Relaxed structures: GaAlSb2

Films of GaAlSb2 with (11-20) faces were cut to different thicknesses. Each has the bulk's composition, and bare surfaces. Indices refer to the conventional cell of the ordered crystal (R3m). On the cubic axes of the simpler crystal in which Al and Ga aren't told apart, (11-20) is of the type {110}. The in-plane lattice was held at the bulk's, and all atoms relaxed.

The (11-20) surface of GaAlSb2 (R3m), 4.4 Å film, relaxed in PBE (VASP):
8
Lattice="7.6202 0 0 -2.5428 7.1878 0 0 0 15.2009" pbc="T T F"
Sb 4.002 2.564 6.216
Sb -1.066 6.137 6.203
Ga 3.616 0.142 7.296
Al 6.144 3.735 7.338
Al 7.415 0.141 7.863
Ga 2.345 3.736 7.905
Sb 0.205 2.543 8.998
Sb 2.731 6.158 8.985

The (11-20) surface of GaAlSb2 (R3m), 6.6 Å film, relaxed in PBE (VASP):
12
Lattice="7.6202 0 0 -2.5428 7.1878 0 0 0 17.4018" pbc="T T F"
Sb 3.77 2.722 6.241
Sb -1.298 6.306 6.236
Ga 3.616 0.142 6.942
Al 6.138 3.74 6.983
Sb 0.202 2.536 8.701
Ga 2.795 3.428 8.701
Sb 2.745 6.156 8.701
Al -2.272 6.983 8.701
Al 6.138 3.74 10.419
Ga 3.616 0.142 10.46
Sb 3.77 2.722 11.16
Sb -1.298 6.306 11.165

The (11-20) surface of GaAlSb2 (R3m), 8.8 Å film, relaxed in PBE (VASP):
16
Lattice="7.6202 0 0 -2.5428 7.1878 0 0 0 19.6028" pbc="T T F"
Sb 3.769 2.722 6.219
Sb -1.294 6.304 6.192
Ga 3.558 0.18 7.038
Al 6.077 3.786 7.083
Ga 2.684 3.5 8.578
Al -2.377 7.065 8.554
Sb 0.135 2.586 8.78
Sb 2.676 6.202 8.77
Sb 3.948 2.608 10.833
Sb -1.136 6.18 10.823
Al -1.106 3.471 11.049
Ga 1.412 7.094 11.025
Al 7.348 0.192 12.52
Ga 2.286 3.774 12.565
Sb -0.022 2.71 13.411
Sb 2.498 6.316 13.383
